Relaxed structures: Ge2TeS2

One point defect at a time was put into Ge2TeS2: Ge vacancy (4-fold site); S-on-Te antisite. The perfect cell has 30 atoms. Its lattice was held, and the atoms relaxed.

Ge2TeS2 (Cc), relaxed in r2SCAN:
{"group": "Cc", "cell": {"a": 9.317, "b": 14.854, "c": 6.81, "beta": 131.16}, "sites": [["Ge", "4a", 0.2216, 0.2356, 0.1404], ["Ge", "4a", 0.4989, 0.4348, 0.5014], ["S", "4a", 0.31, 0.0858, 0.2804], ["S", "4a", 0.4283, 0.2969, 0.5746], ["Te", "4a", 0.3459, 0.4235, 0.0121]]}

A neutral Ge vacancy (4-fold site) in Ge2TeS2 (Cc), 30-atom cell, relaxed in r2SCAN:
29
Lattice="-0.2245 -7.4269 -5.1249 -0.2245 7.4269 -5.1249 13.7505 0 -5.2556" pbc="T T T"
Ge 11.086 -0.969 -12.796
Ge 12.641 -3.515 -12.3
S 12.993 -1.277 -11.737
Te 9.434 0.603 -11.434
Ge 13.427 -6.34 -10.348
Te 6.949 -2.147 -10.29
S 12.638 -4.22 -9.988
Ge 10.127 3.598 -9.904
S 10.856 1.343 -9.666
S 7.828 3.232 -9.62
Ge 5.473 -3.923 -9.168
S 1.194 1.271 -8.878
Ge 6.474 -1.171 -7.87
Te 5.194 1.067 -7.89
S 10.48 4.3 -7.537
S 1.269 4.408 -7.369
Ge 3.746 4.251 -7.164
S 5.239 -3.026 -7.133
Ge 7.937 -3.63 -6.695
S 8.152 -1.235 -6.506
S 3.674 6.404 -6.276
Ge 4.562 1.008 -5.367
Te 11.923 -0.814 -5.153
Te 3.009 -1.006 -5.07
S 3.603 3.084 -4.94
Ge 1.351 -3.926 -4.493
S 6.284 1.355 -3.955
Ge 2.194 -0.836 -2.546
Te 0.612 1.207 -2.528

A neutral Ge vacancy (4-fold site) in Ge2TeS2 (Cc), 30-atom cell, relaxed in PBEsol:
29
Lattice="-0.2012 -7.1921 -5.0714 -0.2012 7.1921 -5.0714 13.3916 0 -5.2475" pbc="T T T"
Ge 10.699 -0.985 -12.654
Ge 12.161 -3.523 -12.021
S 12.59 -1.296 -11.527
Te 9.045 0.68 -11.335
Te 6.952 -1.938 -10.319
Ge 13.114 -6.275 -10.209
Te 11.421 6.089 -10.19
S 10.715 1.409 -9.773
S 7.543 2.924 -9.765
S 12.178 -4.203 -9.738
Ge 9.787 3.581 -9.711
Ge 5.404 -3.7 -9.184
S 1.359 1.241 -8.82
Ge 6.527 -0.96 -7.885
Te 5.313 1.334 -7.764
S 9.975 4.077 -7.345
S 1.169 4.287 -7.219
S 5.187 -2.749 -7.137
Ge 3.616 4.031 -7.128
Ge 7.672 -3.589 -6.927
S 8.274 -1.302 -6.595
S 3.732 6.208 -6.298
Ge 4.488 0.935 -5.301
Te 2.939 -1.139 -5.067
S 3.468 2.998 -4.885
Ge 1.215 -3.728 -4.396
S 6.18 1.342 -3.84
Ge 2.153 -0.749 -2.543
Te 0.537 1.313 -2.477

A neutral S-on-Te antisite in Ge2TeS2 (Cc), 30-atom cell, relaxed in r2SCAN:
30
Lattice="-0.2245 -7.4269 -5.1249 -0.2245 7.4269 -5.1249 13.7505 0 -5.2556" pbc="T T T"
Ge 11.08 -0.952 -12.931
Te 9.551 1.11 -12.796
Ge 12.553 -3.481 -12.276
S 12.763 -1.26 -11.544
Ge 8.847 0.915 -10.263
Te 12.035 6.349 -10.33
Te 7.385 -1.205 -10.161
S 12.617 -4.372 -10.051
S 7.83 2.941 -9.863
Ge 10.28 3.482 -9.631
Ge 5.576 -3.984 -9.527
S 1.264 1.314 -8.892
S 10.53 1.267 -8.885
Ge 6.567 -1.058 -7.661
Te 5.044 1.002 -7.616
S 1.127 4.518 -7.548
S 10.328 4.426 -7.418
S 5.565 -3.092 -7.293
Ge 3.495 3.938 -7.092
Ge 8.017 -3.573 -6.958
S 3.773 6.164 -6.4
S 8.199 -1.355 -6.213
Ge -0.189 -6.437 -5.153
Ge 4.289 0.943 -5.117
S 2.97 -0.821 -4.862
S 3.358 3.024 -4.834
Ge 1.344 -3.917 -4.64
S 5.914 1.214 -3.668
Ge 2.345 -0.856 -2.67
Te 0.79 1.182 -2.541

A neutral S-on-Te antisite in Ge2TeS2 (Cc), 30-atom cell, relaxed in PBEsol:
30
Lattice="-0.2012 -7.1921 -5.0714 -0.2012 7.1921 -5.0714 13.3916 0 -5.2475" pbc="T T T"
Ge 10.845 -0.88 -12.845
Te 9.354 1.239 -12.728
Ge 12.143 -3.475 -12.146
S 12.556 -1.265 -11.49
Te 11.757 5.937 -10.288
Ge 8.684 0.818 -10.203
Te 7.244 -1.349 -10.094
S 12.193 -4.306 -9.913
S 7.571 2.795 -9.737
Ge 9.964 3.444 -9.54
Ge 5.405 -3.778 -9.396
S 10.409 1.241 -8.872
S 1.371 1.275 -8.839
Ge 6.453 -0.954 -7.598
Te 4.977 1.187 -7.597
S 1.033 4.419 -7.446
S 9.951 4.324 -7.314
S 5.363 -2.948 -7.158
Ge 3.335 3.732 -6.995
Ge 7.772 -3.524 -6.891
S 3.852 5.941 -6.442
S 8.136 -1.318 -6.2
Ge -0.149 -6.318 -5.102
Ge 4.197 0.905 -5.115
S 2.887 -0.87 -4.894
S 3.19 2.939 -4.726
Ge 1.236 -3.732 -4.624
S 5.84 1.17 -3.669
Ge 2.327 -0.769 -2.677
Te 0.791 1.313 -2.532

A neutral S-on-Te antisite in Ge2TeS2 (Cc), 30-atom cell, relaxed in HSE06:
30
Lattice="-0.2452 -7.4152 -5.1967 -0.2452 7.4152 -5.1967 13.8881 0 -5.2796" pbc="T T T"
Ge 11.159 -0.96 -13.064
Te 9.611 1.084 -12.898
Ge 12.656 -3.483 -12.403
S 12.84 -1.264 -11.681
Ge 8.909 0.927 -10.373
Te 12.131 6.361 -10.385
S 12.748 -4.356 -10.162
Te 7.418 -1.169 -10.237
S 7.915 2.955 -9.994
Ge 5.607 -3.972 -9.65
Ge 10.367 3.488 -9.733
S 1.218 1.321 -9.025
S 10.594 1.274 -9.002
Ge 6.61 -1.062 -7.743
Te 5.052 0.973 -7.662
S 1.135 4.505 -7.66
S 10.449 4.406 -7.5
S 5.645 -3.104 -7.397
Ge 3.496 3.908 -7.169
Ge 8.099 -3.567 -7.037
S 3.779 6.136 -6.511
S 8.245 -1.349 -6.303
Ge -0.209 -6.419 -5.216
Ge 4.317 0.947 -5.164
S 2.974 -0.797 -4.885
S 3.406 3.024 -4.886
Ge 1.339 -3.905 -4.699
S 5.957 1.217 -3.738
Ge 2.367 -0.865 -2.695
Te 0.802 1.161 -2.521
